Relaxed structures: Zr3Ti4N7

The amount of C in Zr3Ti4N7 was varied, by putting it in place of one N atom (site 4 of 4) in cells of 42 and 14 atoms. In each cell the atoms and the lattice relaxed.

Zr3Ti4N7 (R-3m), relaxed in r2SCAN+rVV10 (our DFT code):
{"group": "R-3m", "cell": {"a": 3.102, "c": 53.093}, "sites": [["N", "3b", 0, 0, 0.5], ["N", "6c", 0, 0, 0.0704], ["N", "6c", 0, 0, 0.2182], ["N", "6c", 0, 0, 0.359], ["Ti", "6c", 0, 0, 0.2852], ["Ti", "6c", 0, 0, 0.4262], ["Zr", "3a", 0, 0, 0], ["Zr", "6c", 0, 0, 0.1409]]}

Zr3Ti4N7 (R-3m), relaxed in HSE06 (our DFT code):
{"group": "R-3m", "cell": {"a": 3.088, "c": 52.921}, "sites": [["N", "3b", 0, 0, 0.5], ["N", "6c", 0, 0, 0.0704], ["N", "6c", 0, 0, 0.2184], ["N", "6c", 0, 0, 0.3592], ["Ti", "6c", 0, 0, 0.2853], ["Ti", "6c", 0, 0, 0.4262], ["Zr", "3a", 0, 0, 0], ["Zr", "6c", 0, 0, 0.1409]]}

Zr3Ti4N7 (R-3m), relaxed in HSE03 (our DFT code):
{"group": "R-3m", "cell": {"a": 3.09, "c": 52.953}, "sites": [["N", "3b", 0, 0, 0.5], ["N", "6c", 0, 0, 0.0704], ["N", "6c", 0, 0, 0.2184], ["N", "6c", 0, 0, 0.3592], ["Ti", "6c", 0, 0, 0.2853], ["Ti", "6c", 0, 0, 0.4263], ["Zr", "3a", 0, 0, 0], ["Zr", "6c", 0, 0, 0.1409]]}

Zr3Ti4N7 (R-3m), relaxed in optB88-vdW (CP2K):
{"group": "R-3m", "cell": {"a": 3.125, "c": 53.438}, "sites": [["N", "3b", 0, 0, 0.5], ["N", "6c", 0, 0, 0.0704], ["N", "6c", 0, 0, 0.2183], ["N", "6c", 0, 0, 0.3591], ["Ti", "6c", 0, 0, 0.2852], ["Ti", "6c", 0, 0, 0.4261], ["Zr", "3a", 0, 0, 0], ["Zr", "6c", 0, 0, 0.1409]]}

C substituting for N (site 4 of 4) in Zr3Ti4N7 (R-3m), 4.76% C, relaxed in r2SCAN (our DFT code):
{"group": "C2/m", "cell": {"a": 5.395, "b": 9.348, "c": 17.824, "beta": 95.87}, "sites": [["C", "2c", 0, 0, 0.5], ["N", "4h", 0, 0.3333, 0.5], ["N", "4i", 0.07, 0.5, 0.211], ["N", "4i", 0.1412, 0, 0.9234], ["N", "4i", 0.2195, 0.5, 0.655], ["N", "8j", 0.0705, 0.1669, 0.211], ["N", "8j", 0.141, 0.3333, 0.9234], ["N", "8j", 0.218, 0.1662, 0.655], ["Ti", "4i", 0.074, 0, 0.7235], ["Ti", "4i", 0.216, 0, 0.1442], ["Ti", "8j", 0.0744, 0.3336, 0.7219], ["Ti", "8j", 0.2143, 0.3327, 0.1446], ["Zr", "2b", 0, 0.5, 0], ["Zr", "4g", 0, 0.1669, 0], ["Zr", "4i", 0.1433, 0.5, 0.423], ["Zr", "8j", 0.14, 0.1654, 0.4231]]}

C substituting for N (site 4 of 4) in Zr3Ti4N7 (R-3m), 4.76% C, relaxed in PBEsol (our DFT code):
{"group": "C2/m", "cell": {"a": 5.355, "b": 9.278, "c": 17.703, "beta": 95.86}, "sites": [["C", "2c", 0, 0, 0.5], ["N", "4h", 0, 0.3333, 0.5], ["N", "4i", 0.07, 0.5, 0.211], ["N", "4i", 0.1411, 0, 0.923], ["N", "4i", 0.2198, 0.5, 0.6554], ["N", "8j", 0.0705, 0.1668, 0.2109], ["N", "8j", 0.1409, 0.3333, 0.923], ["N", "8j", 0.218, 0.1661, 0.6554], ["Ti", "4i", 0.074, 0, 0.7229], ["Ti", "4i", 0.2153, 0, 0.1442], ["Ti", "8j", 0.0743, 0.3334, 0.7221], ["Ti", "8j", 0.2146, 0.3331, 0.1444], ["Zr", "2b", 0, 0.5, 0], ["Zr", "4g", 0, 0.1667, 0], ["Zr", "4i", 0.142, 0.5, 0.4228], ["Zr", "8j", 0.1405, 0.1661, 0.4229]]}

C substituting for N (site 4 of 4) in Zr3Ti4N7 (R-3m), 4.76% C, relaxed in r2SCAN+rVV10 (our DFT code):
{"group": "C2/m", "cell": {"a": 5.384, "b": 9.328, "c": 17.794, "beta": 95.87}, "sites": [["C", "2c", 0, 0, 0.5], ["N", "4h", 0, 0.3333, 0.5], ["N", "4i", 0.0699, 0.5, 0.211], ["N", "4i", 0.1412, 0, 0.9232], ["N", "4i", 0.2196, 0.5, 0.6551], ["N", "8j", 0.0705, 0.1669, 0.211], ["N", "8j", 0.141, 0.3333, 0.9233], ["N", "8j", 0.218, 0.1662, 0.6552], ["Ti", "4i", 0.074, 0, 0.7234], ["Ti", "4i", 0.2158, 0, 0.1441], ["Ti", "8j", 0.0744, 0.3335, 0.7219], ["Ti", "8j", 0.2144, 0.3328, 0.1445], ["Zr", "2b", 0, 0.5, 0], ["Zr", "4g", 0, 0.1669, 0], ["Zr", "4i", 0.1431, 0.5, 0.423], ["Zr", "8j", 0.1401, 0.1655, 0.4231]]}

C substituting for N (site 4 of 4) in Zr3Ti4N7 (R-3m), 4.76% C, relaxed in HSE06 (our DFT code):
{"group": "C2/m", "cell": {"a": 5.361, "b": 9.291, "c": 17.729, "beta": 95.89}, "sites": [["C", "2c", 0, 0, 0.5], ["N", "4h", 0, 0.3333, 0.5], ["N", "4i", 0.0696, 0.5, 0.2111], ["N", "4i", 0.141, 0, 0.9231], ["N", "4i", 0.2197, 0.5, 0.6553], ["N", "8j", 0.0707, 0.1669, 0.211], ["N", "8j", 0.141, 0.3334, 0.9231], ["N", "8j", 0.2183, 0.1663, 0.6555], ["Ti", "4i", 0.0733, 0, 0.7246], ["Ti", "4i", 0.2179, 0, 0.1435], ["Ti", "8j", 0.075, 0.3339, 0.7214], ["Ti", "8j", 0.2133, 0.3315, 0.1448], ["Zr", "2b", 0, 0.5, 0], ["Zr", "4g", 0, 0.1677, 0], ["Zr", "4i", 0.144, 0.5, 0.423], ["Zr", "8j", 0.1399, 0.1649, 0.4232]]}

C substituting for N (site 4 of 4) in Zr3Ti4N7 (R-3m), 4.76% C, relaxed in HSE03 (our DFT code):
{"group": "C2/m", "cell": {"a": 5.364, "b": 9.295, "c": 17.743, "beta": 95.88}, "sites": [["C", "2c", 0, 0, 0.5], ["N", "4h", 0, 0.3333, 0.5], ["N", "4i", 0.0697, 0.5, 0.2111], ["N", "4i", 0.141, 0, 0.923], ["N", "4i", 0.2197, 0.5, 0.6554], ["N", "8j", 0.0707, 0.1669, 0.211], ["N", "8j", 0.1409, 0.3333, 0.923], ["N", "8j", 0.2182, 0.1663, 0.6554], ["Ti", "4i", 0.0735, 0, 0.7239], ["Ti", "4i", 0.2169, 0, 0.1437], ["Ti", "8j", 0.0747, 0.3338, 0.7215], ["Ti", "8j", 0.2138, 0.332, 0.1446], ["Zr", "2b", 0, 0.5, 0], ["Zr", "4g", 0, 0.1673, 0], ["Zr", "4i", 0.1435, 0.5, 0.423], ["Zr", "8j", 0.14, 0.1652, 0.4232]]}

C substituting for N (site 4 of 4) in Zr3Ti4N7 (R-3m), 14.3% C, relaxed in r2SCAN (our DFT code):
14
Lattice="1.5647 2.7101 0 -1.5647 2.7101 0 0 -1.8067 17.7283" pbc="T T T"
Zr 0 0 0
N 0 1.807 1.346
Ti 0 3.613 2.551
N 0 0 3.728
Ti 0 1.807 4.895
N 0 3.613 6.089
Zr 0 0 7.503
C 0 1.807 8.864
Zr 0 3.613 10.226
N 0 0 11.64
Ti 0 1.807 12.834
N 0 3.613 14
Ti 0 0 15.177
N 0 1.807 16.382

C substituting for N (site 4 of 4) in Zr3Ti4N7 (R-3m), 14.3% C, relaxed in PBEsol (our DFT code):
14
Lattice="1.553 2.6899 0 -1.553 2.6899 0 0 -1.7933 17.6044" pbc="T T T"
Zr 0 0 0
N 0 1.793 1.343
Ti 0 3.587 2.531
N 0 0 3.701
Ti 0 1.793 4.861
N 0 3.587 6.044
Zr 0 0 7.444
C 0 1.793 8.802
Zr 0 3.587 10.161
N 0 0 11.561
Ti 0 1.793 12.743
N 0 3.587 13.903
Ti 0 0 15.073
N 0 1.793 16.261

C substituting for N (site 4 of 4) in Zr3Ti4N7 (R-3m), 14.3% C, relaxed in r2SCAN+rVV10 (our DFT code):
14
Lattice="1.5615 2.7046 0 -1.5615 2.7046 0 0 -1.8031 17.6974" pbc="T T T"
Zr 0 0 0
N 0 1.803 1.346
Ti 0 3.606 2.545
N 0 0 3.721
Ti 0 1.803 4.886
N 0 3.606 6.076
Zr 0 0 7.488
C 0 1.803 8.849
Zr 0 3.606 10.209
N 0 0 11.621
Ti 0 1.803 12.811
N 0 3.606 13.976
Ti 0 0 15.152
N 0 1.803 16.351

C substituting for N (site 4 of 4) in Zr3Ti4N7 (R-3m), 14.3% C, relaxed in HSE06 (our DFT code):
14
Lattice="1.5564 2.6957 0 -1.5564 2.6957 0 0 -1.7971 17.614" pbc="T T T"
Zr 0 0 0
N 0 1.797 1.339
Ti 0 3.594 2.536
N 0 0 3.705
Ti 0 1.797 4.856
N 0 3.594 6.045
Zr 0 0 7.454
C 0 1.797 8.807
Zr 0 3.594 10.16
N 0 0 11.57
Ti 0 1.797 12.758
N 0 3.594 13.909
Ti 0 0 15.078
N 0 1.797 16.275

C substituting for N (site 4 of 4) in Zr3Ti4N7 (R-3m), 14.3% C, relaxed in HSE03 (our DFT code):
14
Lattice="1.5566 2.6962 0 -1.5566 2.6962 0 0 -1.7975 17.6348" pbc="T T T"
Zr 0 0 0
N 0 1.797 1.343
Ti 0 3.595 2.537
N 0 0 3.709
Ti 0 1.797 4.866
N 0 3.595 6.052
Zr 0 0 7.462
C 0 1.797 8.817
Zr 0 3.595 10.172
N 0 0 11.583
Ti 0 1.797 12.769
N 0 3.595 13.926
Ti 0 0 15.098
N 0 1.797 16.292

C substituting for N (site 4 of 4) in Zr3Ti4N7 (R-3m), 14.3% C, relaxed in optB88-vdW (CP2K):
14
Lattice="1.573 2.7244 0 -1.573 2.7244 0 0 -1.8163 17.8042" pbc="T T T"
Zr 0 0 0
N 0 1.816 1.356
Ti 0 3.633 2.563
N 0 0 3.744
Ti 0 1.816 4.913
N 0 3.633 6.111
Zr 0 0 7.53
C 0 1.816 8.902
Zr 0 3.633 10.274
N 0 0 11.693
Ti 0 1.816 12.891
N 0 3.633 14.061
Ti 0 0 15.241
N 0 1.816 16.448
